Crystal record: ScNb2O6 (P21)

This crystal was modelled from ScNb2O6 (P21/c) by rearranging the Sc and Nb atoms into a pattern of space group P21.

Method
Structure relaxed by r2SCAN in the program VASP. Relaxed separately: the machine-learned potential MACE-MPA-0.

Computing times, on virtual CPUs of a shared Intel Xeon server
Method | k-points | One run
r2SCAN (VASP) | 5×7×6 | not given
r2SCAN-L (VASP) | 5×7×6 | not given
MACE-MPA-0 | n/a | under 1 s on 1 CPU
PBEsol+DMFT (w2dynamics) | 8×6×4 | 25 min on 8 CPUs
One run is the wall time to compute the 18-atom cell from scratch, at fixed geometry with those k-points, plus any analysis of its bands, orbitals and charges, which differs between methods. DMFT's k-points and times are for primitive cells, which can have fewer atoms, and one run covers its bands and all the iterations of its loop.

The density of states is a broadened average over interpolated bands, and can be 20% or more from the value at the Fermi level itself. The k-mesh alone can make changes of about 3% in the density of states, so its trend here is hardly resolved.

Structure
data_ScNb2O6
_symmetry_space_group_name_H-M 'P21'
_symmetry_Int_Tables_number 4
_cell_length_a 5.722
_cell_length_b 4.763
_cell_length_c 7.889
_cell_angle_alpha 90
_cell_angle_beta 94.31
_cell_angle_gamma 90
loop_
_atom_site_label
_atom_site_fract_x
_atom_site_fract_y
_atom_site_fract_z
O1 0.7734 0.304 0.2183
O2 0.6139 0.2141 0.5546
O3 0.1307 0.3211 0.5751
O4 0.2891 0.1893 0.2304
O5 0.543 0.8025 0.1014
O6 0.0368 0.7058 0.0923
Sc1 0.0815 0.5053 0.334
Nb1 0.5858 0.0047 0.3361
Nb2 0.2466 0.0083 0.9989

Properties
Property | Method and value
Formation energy (eV/atom) | r2SCAN gives −3.177, MACE-MPA-0 gives −2.972
Volume per atom (Å³) | r2SCAN gives 11.91, MACE-MPA-0 gives 12.37
Density of states within 0.4 eV of E_F (states/eV per atom) | r2SCAN gives 0.38

It has no band gap in r2SCAN, and the states at the Fermi level are mainly Nb d. Dynamical mean-field theory (PBEsol+DMFT in w2dynamics; U = 3.1 eV and J = 0.48 eV on Nb d; a static U of 8 eV on O p) describes the paramagnet at 600 K. Such results depend on U and J, and some true Mott insulators stay metals. The paramagnet is a Fermi liquid. It has a mass enhancement of 1.3 and no large unscreened d moment.

Stability
At 0 K, MACE-MPA-0 finds it unstable against strain.